Relaxed structures: AlGaNb2O8

In AlGaNb2O8, every Nb atom was replaced by V, Sb or Ta. Each began in the structure of AlGaNb2O8, and the atoms and the lattice relaxed within its symmetry.

AlGaV2O8 (Cm), relaxed in r2SCAN (VASP):
{"group": "Cm", "cell": {"a": 11.855, "b": 3.621, "c": 6.447, "beta": 107.62}, "sites": [["Al", "2a", 0.1983, 0, 0.3124], ["Ga", "2a", 0.2938, 0.5, 0.6888], ["O", "2a", 0.0462, 0, 0.3446], ["O", "2a", 0.1231, 0.5, 0.6999], ["O", "2a", 0.1343, 0, 0.0073], ["O", "2a", 0.2319, 0.5, 0.3433], ["O", "2a", 0.2488, 0, 0.6415], ["O", "2a", 0.3567, 0.5, 0.0008], ["O", "2a", 0.3608, 0, 0.3076], ["O", "2a", 0.4451, 0.5, 0.6455], ["V", "2a", 0.0964, 0, 0.7387], ["V", "2a", 0.3953, 0.5, 0.2695]]}

AlGaV2O8 (Cm), relaxed in PBEsol (Quantum ESPRESSO):
{"group": "Cm", "cell": {"a": 11.854, "b": 3.615, "c": 6.423, "beta": 107.66}, "sites": [["Al", "2a", 0.1982, 0, 0.3124], ["Ga", "2a", 0.2943, 0.5, 0.6894], ["O", "2a", 0.0458, 0, 0.3452], ["O", "2a", 0.1227, 0.5, 0.699], ["O", "2a", 0.1339, 0, 0.0055], ["O", "2a", 0.2321, 0.5, 0.3429], ["O", "2a", 0.2486, 0, 0.6419], ["O", "2a", 0.3569, 0.5, 0.0024], ["O", "2a", 0.3612, 0, 0.3084], ["O", "2a", 0.4452, 0.5, 0.645], ["V", "2a", 0.0962, 0, 0.7369], ["V", "2a", 0.3954, 0.5, 0.2711]]}

AlGaSb2O8 (Cm), relaxed in PBEsol (Quantum ESPRESSO):
{"group": "Cm", "cell": {"a": 12.366, "b": 3.871, "c": 6.417, "beta": 107.28}, "sites": [["Al", "2a", 0.2958, 0.5, 0.695], ["Ga", "2a", 0.1938, 0, 0.3019], ["O", "2a", 0.0555, 0, 0.3814], ["O", "2a", 0.1136, 0, 0.014], ["O", "2a", 0.1388, 0.5, 0.6989], ["O", "2a", 0.2369, 0.5, 0.3586], ["O", "2a", 0.2574, 0, 0.6544], ["O", "2a", 0.3555, 0, 0.2961], ["O", "2a", 0.3604, 0.5, 0.9799], ["O", "2a", 0.4325, 0.5, 0.6212], ["Sb", "2a", 0.1019, 0, 0.7178], ["Sb", "2a", 0.3884, 0.5, 0.2809]]}

AlGaV2O8 (Cm), held on the lattice of AlGaNb2O8, relaxed in r2SCAN (VASP):
{"group": "Cm", "cell": {"a": 12.315, "b": 3.785, "c": 6.556, "beta": 107.79}, "sites": [["Al", "2a", 0.2034, 0, 0.3156], ["Ga", "2a", 0.288, 0.5, 0.682], ["O", "2a", 0.0409, 0, 0.3348], ["O", "2a", 0.1255, 0.5, 0.7037], ["O", "2a", 0.1385, 0, 0.0081], ["O", "2a", 0.2366, 0.5, 0.3503], ["O", "2a", 0.2451, 0, 0.6345], ["O", "2a", 0.3526, 0.5, 0.9995], ["O", "2a", 0.3592, 0, 0.3039], ["O", "2a", 0.4498, 0.5, 0.6608], ["V", "2a", 0.0959, 0, 0.7418], ["V", "2a", 0.3951, 0.5, 0.265]]}

AlGaV2O8 (Cm), held on the lattice of AlGaNb2O8, relaxed in PBEsol (Quantum ESPRESSO):
{"group": "Cm", "cell": {"a": 12.316, "b": 3.781, "c": 6.536, "beta": 107.8}, "sites": [["Al", "2a", 0.2033, 0, 0.3153], ["Ga", "2a", 0.2879, 0.5, 0.6824], ["O", "2a", 0.0405, 0, 0.3349], ["O", "2a", 0.1254, 0.5, 0.7032], ["O", "2a", 0.138, 0, 0.0062], ["O", "2a", 0.2369, 0.5, 0.3502], ["O", "2a", 0.2446, 0, 0.6352], ["O", "2a", 0.353, 0.5, 0.0014], ["O", "2a", 0.3596, 0, 0.3044], ["O", "2a", 0.4502, 0.5, 0.6603], ["V", "2a", 0.0958, 0, 0.7401], ["V", "2a", 0.3952, 0.5, 0.2664]]}
